Relaxed structures: Sb2O3

Hydrostatic pressure was applied to Sb2O3. The atoms and the lattice relaxed at each pressure.

Sb2O3 (P63mc), unstable to distortion according to a learned potential, relaxed in HSE06 (VASP):
{"group": "P6_3mc", "cell": {"a": 7.45, "c": 5.68}, "sites": [["O", "6c", 0.0741, 0.537, 0.8079], ["O", "6c", 0.1206, 0.2411, 0.1069], ["Sb", "2b", "1/3", "2/3", 0.9947], ["Sb", "6c", 0.1744, 0.3488, 0.4736]]}

Sb2O3 (P63mc), unstable to distortion according to a learned potential, relaxed in r2SCAN (VASP):
{"group": "P6_3mc", "cell": {"a": 7.48, "c": 5.695}, "sites": [["O", "6c", 0.0751, 0.5375, 0.8062], ["O", "6c", 0.1206, 0.2412, 0.1065], ["Sb", "2b", "1/3", "2/3", 0.9947], ["Sb", "6c", 0.1739, 0.3477, 0.4756]]}

Sb2O3 (P63mc), unstable to distortion according to a learned potential, relaxed in MS-B86bl (VASP):
{"group": "P6_3mc", "cell": {"a": 7.515, "c": 5.725}, "sites": [["O", "6c", 0.0752, 0.5376, 0.8039], ["O", "6c", 0.1216, 0.2432, 0.1069], ["Sb", "2b", "1/3", "2/3", 0.9955], ["Sb", "6c", 0.1747, 0.3495, 0.4773]]}

Sb2O3 (P63mc), at 4 GPa, relaxed in HSE06 (VASP):
{"group": "P6_3mc", "cell": {"a": 7.355, "c": 5.629}, "sites": [["O", "6c", 0.0719, 0.5359, 0.8085], ["O", "6c", 0.1214, 0.2427, 0.106], ["Sb", "2b", "1/3", "2/3", 0.9985], ["Sb", "6c", 0.1763, 0.3527, 0.4727]]}

Sb2O3 (P63mc), at 4 GPa, relaxed in PBEsol (VASP):
{"group": "P6_3mc", "cell": {"a": 7.316, "c": 5.635}, "sites": [["O", "6c", 0.0713, 0.5357, 0.802], ["O", "6c", 0.1237, 0.2474, 0.1048], ["Sb", "2b", "1/3", "2/3", 0.0033], ["Sb", "6c", 0.1782, 0.3565, 0.4788]]}

Sb2O3 (P63mc), at 4 GPa, relaxed in r2SCAN (VASP):
{"group": "P6_3mc", "cell": {"a": 7.383, "c": 5.64}, "sites": [["O", "6c", 0.0726, 0.5363, 0.8077], ["O", "6c", 0.1213, 0.2427, 0.1056], ["Sb", "2b", "1/3", "2/3", 0.9987], ["Sb", "6c", 0.1759, 0.3517, 0.4738]]}

Sb2O3 (P63mc), at 4 GPa, relaxed in MS-B86bl (VASP):
{"group": "P6_3mc", "cell": {"a": 7.404, "c": 5.666}, "sites": [["O", "6c", 0.0723, 0.5362, 0.8058], ["O", "6c", 0.1224, 0.2448, 0.1058], ["Sb", "2b", "1/3", "2/3", 0.0005], ["Sb", "6c", 0.1771, 0.3542, 0.4749]]}

Sb2O3 (P63mc), at 8 GPa, relaxed in HSE06 (VASP):
{"group": "P6_3mc", "cell": {"a": 7.278, "c": 5.584}, "sites": [["O", "6c", 0.0706, 0.5353, 0.808], ["O", "6c", 0.122, 0.244, 0.105], ["Sb", "2b", "1/3", "2/3", 0.0015], ["Sb", "6c", 0.1778, 0.3556, 0.4731]]}

Sb2O3 (P63mc), at 8 GPa, relaxed in PBEsol (VASP):
{"group": "P6_3mc", "cell": {"a": 7.243, "c": 5.587}, "sites": [["O", "6c", 0.0701, 0.535, 0.8018], ["O", "6c", 0.1241, 0.2482, 0.1037], ["Sb", "2b", "1/3", "2/3", 0.0066], ["Sb", "6c", 0.1796, 0.3592, 0.4788]]}

Sb2O3 (P63mc), at 8 GPa, relaxed in r2SCAN (VASP):
{"group": "P6_3mc", "cell": {"a": 7.304, "c": 5.592}, "sites": [["O", "6c", 0.0712, 0.5356, 0.8075], ["O", "6c", 0.1219, 0.2439, 0.1047], ["Sb", "2b", "1/3", "2/3", 0.0018], ["Sb", "6c", 0.1774, 0.3548, 0.4738]]}

Sb2O3 (P63mc), at 8 GPa, relaxed in MS-B86bl (VASP):
{"group": "P6_3mc", "cell": {"a": 7.318, "c": 5.616}, "sites": [["O", "6c", 0.0708, 0.5354, 0.8055], ["O", "6c", 0.123, 0.246, 0.1047], ["Sb", "2b", "1/3", "2/3", 0.0042], ["Sb", "6c", 0.1788, 0.3575, 0.475]]}

Sb2O3 (P63mc), at 12 GPa, relaxed in HSE06 (VASP):
{"group": "P6_3mc", "cell": {"a": 7.213, "c": 5.542}, "sites": [["O", "6c", 0.0697, 0.5349, 0.8073], ["O", "6c", 0.1224, 0.2449, 0.1041], ["Sb", "2b", "1/3", "2/3", 0.0042], ["Sb", "6c", 0.179, 0.358, 0.4737]]}

Sb2O3 (P63mc), at 12 GPa, relaxed in PBEsol (VASP):
{"group": "P6_3mc", "cell": {"a": 7.182, "c": 5.543}, "sites": [["O", "6c", 0.0692, 0.5346, 0.8015], ["O", "6c", 0.1244, 0.2488, 0.1028], ["Sb", "2b", "1/3", "2/3", 0.0095], ["Sb", "6c", 0.1807, 0.3613, 0.4792]]}

Sb2O3 (P63mc), at 12 GPa, relaxed in MS-B86bl (VASP):
{"group": "P6_3mc", "cell": {"a": 7.248, "c": 5.571}, "sites": [["O", "6c", 0.0698, 0.5349, 0.8049], ["O", "6c", 0.1234, 0.2469, 0.1037], ["Sb", "2b", "1/3", "2/3", 0.0072], ["Sb", "6c", 0.18, 0.3601, 0.4755]]}
